Relaxed structures: MnFe2Sn3

In MnFe2Sn3, a fraction x of the Sn atoms was replaced by Al. Every composition used one cell of 12 atoms with 6 of these sites, and the atoms and the lattice relaxed.

MnFe2Sn3 (Cmmm), spin-polarized, relaxed in HSE06:
{"group": "Cmmm", "cell": {"a": 5.423, "b": 9.571, "c": 4.624}, "sites": [["Fe", "4e", 0.25, 0.25, 0], ["Mn", "2a", 0, 0, 0], ["Sn", "2b", 0, 0.5, 0], ["Sn", "4j", 0, 0.1679, 0.5]]}

Mn2Fe4AlSn5 (Immm), spin-polarized, relaxed in PBEsol:
{"group": "Immm", "cell": {"a": 5.163, "b": 8.787, "c": 8.971}, "sites": [["Al", "2b", 0, 0.5, 0.5], ["Fe", "8m", 0.245, 0.5, 0.2541], ["Mn", "2a", 0, 0, 0], ["Mn", "2d", 0, 0.5, 0], ["Sn", "2c", 0, 0, 0.5], ["Sn", "8l", 0, 0.2494, 0.1675]]}

Mn2Fe4Al3Sn3 (Imm2), spin-polarized, relaxed in PBEsol:
{"group": "Imm2", "cell": {"a": 5.053, "b": 8.654, "c": 8.84}, "sites": [["Al", "2a", 0, 0, 0.8297], ["Al", "4d", 0, 0.2526, 0.4992], ["Fe", "8e", 0.2443, 0.2478, 0.7513], ["Mn", "4d", 0, 0.2482, 0.9974], ["Sn", "2a", 0, 0, 0.1578], ["Sn", "2b", 0, 0.5, 0.1779], ["Sn", "2b", 0, 0.5, 0.836]]}

Mn2Fe4Al3Sn3 (Imm2), spin-polarized, relaxed in HSE06:
{"group": "Imm2", "cell": {"a": 5.193, "b": 9.077, "c": 9.21}, "sites": [["Al", "2b", 0, 0.5, 0.1723], ["Al", "4d", 0, 0.2457, 0.4997], ["Fe", "8e", 0.2474, 0.2522, 0.249], ["Mn", "4d", 0, 0.252, 0.0016], ["Sn", "2a", 0, 0, 0.1643], ["Sn", "2a", 0, 0, 0.8227], ["Sn", "2b", 0, 0.5, 0.8421]]}

Mn2Fe4Al5Sn (Imm2), spin-polarized, relaxed in PBEsol:
{"group": "Imm2", "cell": {"a": 4.977, "b": 8.366, "c": 8.663}, "sites": [["Al", "2a", 0, 0, 0.824], ["Al", "2b", 0, 0.5, 0.172], ["Al", "2b", 0, 0.5, 0.8363], ["Al", "4d", 0, 0.2418, 0.5001], ["Fe", "8e", 0.2447, 0.247, 0.752], ["Mn", "4d", 0, 0.254, 0.9971], ["Sn", "2a", 0, 0, 0.1654]]}

MnFe2Al3 (Cmmm), spin-polarized, relaxed in r2SCAN:
{"group": "Cmmm", "cell": {"a": 5.019, "b": 8.785, "c": 4.211}, "sites": [["Al", "2b", 0, 0.5, 0], ["Al", "4j", 0, 0.1761, 0.5], ["Fe", "4e", 0.25, 0.25, 0], ["Mn", "2a", 0, 0, 0]]}

MnFe2Al3 (Cmmm), spin-polarized, relaxed in PBEsol:
{"group": "Cmmm", "cell": {"a": 4.962, "b": 8.496, "c": 4.101}, "sites": [["Al", "2b", 0, 0.5, 0], ["Al", "4j", 0, 0.1729, 0.5], ["Fe", "4e", 0.25, 0.25, 0], ["Mn", "2a", 0, 0, 0]]}

MnFe2Al3 (Cmmm), spin-polarized, relaxed in HSE06 (doubtful):
{"group": "Cmmm", "cell": {"a": 5.24, "b": 8.992, "c": 4.301}, "sites": [["Al", "2b", 0, 0.5, 0], ["Al", "4j", 0, 0.2094, 0.5], ["Fe", "4e", 0.25, 0.25, 0], ["Mn", "2a", 0, 0, 0]]}
